Relaxed structures: HfSeH2

In HfSeH2, every Se atom was replaced by S or Te. Each began in the structure of HfSeH2, and the atoms and the lattice relaxed within its symmetry.

HfSeH2 (R-3m), relaxed in optB88-vdW (VASP):
{"group": "R-3m", "cell": {"a": 3.497, "c": 29.303}, "sites": [["H", "6c", 0, 0, 0.1846], ["H", "6c", 0, 0, 0.4569], ["Hf", "6c", 0, 0, 0.1142], ["Se", "6c", 0, 0, 0.279]]}

HfSeH2 (R-3m), relaxed in SCAN+rVV10 (VASP):
{"group": "R-3m", "cell": {"a": 3.461, "c": 29.201}, "sites": [["H", "6c", 0, 0, 0.1845], ["H", "6c", 0, 0, 0.4572], ["Hf", "6c", 0, 0, 0.1145], ["Se", "6c", 0, 0, 0.2778]]}

HfSeH2 (R-3m), relaxed in HSE06+D3(BJ) (our DFT code):
{"group": "R-3m", "cell": {"a": 3.446, "c": 28.135}, "sites": [["H", "6c", 0, 0, 0.1854], ["H", "6c", 0, 0, 0.4567], ["Hf", "6c", 0, 0, 0.1128], ["Se", "6c", 0, 0, 0.2818]]}

HfSH2 (R-3m), relaxed in r2SCAN+D3(BJ) (our DFT code):
{"group": "R-3m", "cell": {"a": 3.424, "c": 27.849}, "sites": [["H", "6c", 0, 0, 0.1844], ["H", "6c", 0, 0, 0.4563], ["Hf", "6c", 0, 0, 0.1109], ["S", "6c", 0, 0, 0.279]]}

HfSH2 (R-3m), relaxed in rVV10 (our DFT code):
{"group": "R-3m", "cell": {"a": 3.472, "c": 27.959}, "sites": [["H", "6c", 0, 0, 0.1844], ["H", "6c", 0, 0, 0.4557], ["Hf", "6c", 0, 0, 0.1103], ["S", "6c", 0, 0, 0.2802]]}

HfSH2 (R-3m), relaxed in optB88-vdW (VASP):
{"group": "R-3m", "cell": {"a": 3.442, "c": 27.957}, "sites": [["H", "6c", 0, 0, 0.1844], ["H", "6c", 0, 0, 0.4561], ["Hf", "6c", 0, 0, 0.1108], ["S", "6c", 0, 0, 0.2794]]}

HfSH2 (R-3m), relaxed in SCAN+rVV10 (VASP):
{"group": "R-3m", "cell": {"a": 3.409, "c": 27.921}, "sites": [["H", "6c", 0, 0, 0.1843], ["H", "6c", 0, 0, 0.4565], ["Hf", "6c", 0, 0, 0.1114], ["S", "6c", 0, 0, 0.2782]]}

HfSH2 (R-3m), relaxed in HSE06+D3(BJ) (our DFT code):
{"group": "R-3m", "cell": {"a": 3.398, "c": 27.048}, "sites": [["H", "6c", 0, 0, 0.1852], ["H", "6c", 0, 0, 0.4562], ["Hf", "6c", 0, 0, 0.1098], ["S", "6c", 0, 0, 0.2817]]}

HfTeH2 (R-3m), relaxed in rVV10 (our DFT code):
{"group": "R-3m", "cell": {"a": 3.621, "c": 31.763}, "sites": [["H", "6c", 0, 0, 0.1845], ["H", "6c", 0, 0, 0.4583], ["Hf", "6c", 0, 0, 0.1192], ["Te", "6c", 0, 0, 0.2774]]}

HfTeH2 (R-3m), relaxed in optB88-vdW (VASP):
{"group": "R-3m", "cell": {"a": 3.593, "c": 31.779}, "sites": [["H", "6c", 0, 0, 0.1845], ["H", "6c", 0, 0, 0.4588], ["Hf", "6c", 0, 0, 0.1196], ["Te", "6c", 0, 0, 0.2766]]}

HfTeH2 (R-3m), relaxed in SCAN+rVV10 (VASP):
{"group": "R-3m", "cell": {"a": 3.547, "c": 31.787}, "sites": [["H", "6c", 0, 0, 0.1846], ["H", "6c", 0, 0, 0.4589], ["Hf", "6c", 0, 0, 0.1202], ["Te", "6c", 0, 0, 0.2752]]}

HfTeH2 (R-3m), relaxed in HSE06+D3(BJ) (our DFT code):
{"group": "R-3m", "cell": {"a": 3.532, "c": 30.212}, "sites": [["H", "6c", 0, 0, 0.1855], ["H", "6c", 0, 0, 0.4579], ["Hf", "6c", 0, 0, 0.1179], ["Te", "6c", 0, 0, 0.2803]]}

HfTeH2 (R-3m), held on the lattice of HfSeH2, relaxed in r2SCAN+D3(BJ) (our DFT code):
{"group": "R-3m", "cell": {"a": 3.477, "c": 29.105}, "sites": [["H", "6c", 0, 0, 0.1862], ["H", "6c", 0, 0, 0.4573], ["Hf", "6c", 0, 0, 0.1173], ["Te", "6c", 0, 0, 0.2833]]}

HfTeH2 (R-3m), held on the lattice of HfSeH2, relaxed in rVV10 (our DFT code):
{"group": "R-3m", "cell": {"a": 3.526, "c": 29.296}, "sites": [["H", "6c", 0, 0, 0.1863], ["H", "6c", 0, 0, 0.4569], ["Hf", "6c", 0, 0, 0.1173], ["Te", "6c", 0, 0, 0.2839]]}

HfTeH2 (R-3m), held on the lattice of HfSeH2, relaxed in optB88-vdW (VASP):
{"group": "R-3m", "cell": {"a": 3.498, "c": 29.299}, "sites": [["H", "6c", 0, 0, 0.1863], ["H", "6c", 0, 0, 0.4572], ["Hf", "6c", 0, 0, 0.1174], ["Te", "6c", 0, 0, 0.2836]]}

HfTeH2 (R-3m), held on the lattice of HfSeH2, relaxed in SCAN+rVV10 (VASP):
{"group": "R-3m", "cell": {"a": 3.462, "c": 29.219}, "sites": [["H", "6c", 0, 0, 0.1864], ["H", "6c", 0, 0, 0.457], ["Hf", "6c", 0, 0, 0.1177], ["Te", "6c", 0, 0, 0.2827]]}

HfTeH2 (R-3m), held on the lattice of HfSeH2, relaxed in HSE06+D3(BJ) (our DFT code):
{"group": "R-3m", "cell": {"a": 3.446, "c": 28.133}, "sites": [["H", "6c", 0, 0, 0.1871], ["H", "6c", 0, 0, 0.457], ["Hf", "6c", 0, 0, 0.1165], ["Te", "6c", 0, 0, 0.2856]]}
